Relaxed structures: BaCu3InS4

In BaCu3InS4, one In atom in 4 was replaced by Ga or Ge. All runs used one cell of 36 atoms, in which the atoms and the lattice relaxed.

Ga substituting for In in BaCu3InS4 (Ama2), 1 in 4, relaxed in r2SCAN:
36
Lattice="0 -0.0247 -6.6359 -10.5235 0 0 0 10.7347 0.0398" pbc="T T T"
Ba -10.494 -0.024 -6.584
Ba -5.292 -0.024 -6.584
Cu -3.963 3.032 -5.989
Cu -1.298 3.032 -5.989
In -7.893 3.872 -5.997
In -2.631 6.794 -6.012
Cu -9.209 7.669 -6.022
Cu -6.576 7.669 -6.022
S -2.631 0.997 -5.085
S -7.893 6.139 -4.957
S -9.744 2.62 -4.889
S -6.041 2.62 -4.889
S -2.631 4.54 -4.921
S -4.494 8.05 -4.92
S -0.767 8.05 -4.92
S -7.893 9.643 -4.851
Cu -2.631 9.501 -4.615
Cu -7.893 1.146 -4.529
Ba -10.515 5.365 -3.283
Ba -5.27 5.365 -3.283
In -2.631 1.432 -2.686
Cu -4.008 8.471 -2.689
Cu -1.254 8.471 -2.689
Cu -9.229 2.286 -2.644
Cu -6.556 2.286 -2.644
Ga -7.893 9.309 -2.601
S -7.893 4.319 -1.762
S -2.631 6.395 -1.772
S -7.893 0.69 -1.677
S -4.483 2.703 -1.579
S -0.779 2.703 -1.579
S -9.649 8.115 -1.646
S -6.136 8.115 -1.646
S -2.631 9.904 -1.58
Cu -2.631 4.174 -1.287
Cu -7.893 6.556 -1.31

Ga substituting for In in BaCu3InS4 (Ama2), 1 in 4, relaxed in PBEsol:
36
Lattice="0 -0.0221 -6.5352 -10.4355 0 0 0 10.5837 0.0356" pbc="T T T"
Ba -10.41 -0.019 -6.514
Ba -5.243 -0.019 -6.514
Cu -3.924 2.955 -5.876
Cu -1.294 2.955 -5.876
In -7.827 3.809 -5.916
In -2.609 6.709 -5.927
Cu -9.126 7.617 -5.901
Cu -6.527 7.617 -5.901
S -2.609 0.995 -5.05
S -7.827 6.065 -4.866
S -9.676 2.562 -4.81
S -5.978 2.562 -4.81
S -2.609 4.469 -4.822
S -4.468 7.961 -4.835
S -0.75 7.961 -4.835
S -7.827 9.492 -4.83
Cu -2.609 9.367 -4.562
Cu -7.827 1.129 -4.479
Ba -10.423 5.291 -3.262
Ba -5.23 5.291 -3.262
In -2.609 1.423 -2.653
Cu -9.146 2.295 -2.587
Cu -6.507 2.295 -2.587
Cu -3.96 8.293 -2.615
Cu -1.258 8.293 -2.615
Ga -7.827 9.161 -2.576
S -7.827 4.246 -1.78
S -2.609 6.327 -1.791
S -7.827 0.69 -1.645
S -9.582 7.974 -1.612
S -6.071 7.974 -1.612
S -4.457 2.693 -1.549
S -0.761 2.693 -1.549
S -2.609 9.759 -1.535
Cu -2.609 4.121 -1.29
Cu -7.827 6.459 -1.289

Ge substituting for In in BaCu3InS4 (Ama2), 1 in 4, relaxed in r2SCAN:
36
Lattice="0 0.007 -6.6878 -10.5256 0 0 0 10.7283 -0.0113" pbc="T T T"
Ba -10.505 0.011 -6.675
Ba -5.283 0.011 -6.675
Cu -3.969 3.075 -6.063
Cu -1.293 3.075 -6.063
In -7.894 3.918 -6.063
In -2.631 6.834 -6.064
Cu -9.23 7.704 -6.062
Cu -6.558 7.704 -6.062
S -7.894 9.718 -5.174
S -2.631 1.029 -5.128
S -9.744 2.655 -4.955
S -6.044 2.655 -4.955
S -2.631 4.571 -4.986
S -7.894 6.18 -4.999
S -4.487 8.089 -4.948
S -0.776 8.089 -4.948
Cu -2.631 9.537 -4.652
Cu -7.894 1.164 -4.585
Ba -10.521 5.375 -3.327
Ba -5.267 5.375 -3.327
Ge -7.894 9.209 -2.77
In -2.631 1.455 -2.726
Cu -9.233 2.309 -2.702
Cu -6.556 2.309 -2.702
Cu -3.983 8.431 -2.703
Cu -1.279 8.431 -2.703
S -7.894 0.691 -1.798
S -7.894 4.33 -1.783
S -2.631 6.4 -1.777
S -4.49 2.715 -1.607
S -0.773 2.715 -1.607
S -9.727 8.035 -1.604
S -6.061 8.035 -1.604
S -2.631 9.931 -1.644
Cu -2.631 4.175 -1.312
Cu -7.894 6.585 -1.322

Ge substituting for In in BaCu3InS4 (Ama2), 1 in 4, relaxed in PBEsol:
36
Lattice="0 0.0015 -6.5798 -10.4401 0 0 0 10.5826 -0.0025" pbc="T T T"
In -7.83 3.845 -5.963
In -2.61 6.75 -5.971
Cu -3.933 2.984 -5.926
Cu -1.287 2.984 -5.926
Cu -9.15 7.627 -5.942
Cu -6.511 7.627 -5.942
S -2.61 1.026 -5.089
S -7.83 9.566 -5.137
S -9.672 2.586 -4.86
S -5.988 2.586 -4.86
S -2.61 4.499 -4.881
S -7.83 6.102 -4.89
S -4.464 8.001 -4.859
S -0.756 8.001 -4.859
Cu -2.61 9.406 -4.603
Cu -7.83 1.114 -4.426
Ba -5.219 5.3 -3.301
Ba -0.001 5.3 -3.301
In -2.61 1.44 -2.687
Ge -7.83 9.039 -2.743
Cu -9.16 2.345 -2.615
Cu -6.5 2.345 -2.615
Cu -3.935 8.276 -2.636
Cu -1.285 8.276 -2.636
S -7.83 0.681 -1.796
S -7.83 4.263 -1.79
S -2.61 6.326 -1.79
S -4.459 2.703 -1.564
S -0.761 2.703 -1.564
S -9.668 7.902 -1.573
S -5.993 7.902 -1.573
S -2.61 9.785 -1.578
Cu -2.61 4.122 -1.296
Cu -7.83 6.497 -1.314
Ba -10.407 0.013 -0.018
Ba -5.253 0.013 -0.018
